Orthorhombic Gd2S2Se from first principles

The starting structure is that of Gd2S3 (Pnma), with the S on one of its sites replaced by Se.

VASP relaxed the atoms and the lattice in PBE+U, with PBE PAW potentials (S, Se, Gd), a 520 eV cutoff, Gaussian smearing of 0.05 eV, U = 6 eV on Gd f and 3×6×2 k-points along the computed cell's own vectors. The spins are collinear and spin–orbit coupling is left out, so no moment has an orbital part. An atom's moment is the part within a sphere round it, so the atoms' moments needn't add up to the cell's. In a test, a search of spin orders like the one below ended with antiparallel spins for three in four known antiferromagnets, and with parallel ones for seven in eight ferromagnets.

Computing times, on virtual CPUs of a shared Intel Xeon server
Method | k-points | Work | Runs | Total CPU time
PBE+U (VASP) | 3×6×2 | 1 cell of 20 atoms, relaxed | 7 | 34 h
A total includes any relaxation, mostly from another method's geometry, and further runs for band edges, spin states, other properties or references, whose cells and meshes can differ.

The PBE+U formation energy is against the pure elements, each relaxed by the same method. It includes the fitted corrections of Wang et al. (2021) that the Materials Project uses: −0.503 eV for each S and −0.472 eV for each Se. In a test on known compounds, such values lay typically 0.05 eV per atom from measured enthalpies, and over 0.18 in one case of ten. It doesn't show whether the crystal is stable against other compounds.

The crystal is orthorhombic (Pnma). Its 20-atom cell in fractional coordinates:
a, b, c = 7.653, 3.996, 15.525 Å; α, β, γ = 90°, 90°, 90°
S 0.6678 0.25 0.7195
S 0.1678 0.25 0.7805
S 0.012 0.25 0.3947
S 0.488 0.75 0.8947
S 0.3322 0.75 0.2805
S 0.8322 0.75 0.2195
S 0.988 0.75 0.6053
S 0.512 0.25 0.1053
Se 0.1181 0.75 0.0719
Se 0.8819 0.25 0.9281
Se 0.6181 0.75 0.4281
Se 0.3819 0.25 0.5719
Gd 0.1178 0.25 0.2141
Gd 0.8822 0.75 0.7859
Gd 0.3822 0.75 0.7141
Gd 0.6178 0.25 0.2859
Gd 0.2746 0.25 0.9566
Gd 0.7746 0.25 0.5434
Gd 0.7254 0.75 0.0434
Gd 0.2254 0.75 0.4566

Spin moments in μB, in the same order of atoms:
PBE+U: 0.00 0.00 0.01 0.01 0.00 0.00 −0.01 −0.01 −0.01 0.01 0.01 −0.01 6.87 −6.87 6.87 −6.87 −6.87 6.87 6.87 −6.87

Property | Method and value
Net spin moment of the 20-atom cell | PBE+U gives 0.00 μB
Formation energy | PBE+U gives −2.258 eV/atom
Volume | PBE+U gives 23.74 Å³ per atom

In PBE+U the state given has antiparallel spins that cancel, and a gap at the computed k-points. Its spins started with sizes of 7 μB on Gd. The crystal was first relaxed from a start with parallel spins, and two other patterns of signs were then tried at that geometry. The lower lay 3 meV per atom of Gd below the first state, so it was relaxed in its turn and is the one given. The first had parallel spins, with a net moment of 56.00 μB for this cell. So small a difference leaves the true order open. The relaxation kept the symmetry of the atoms and their starting spins. Any distortions of under 0.02 Å were then averaged out.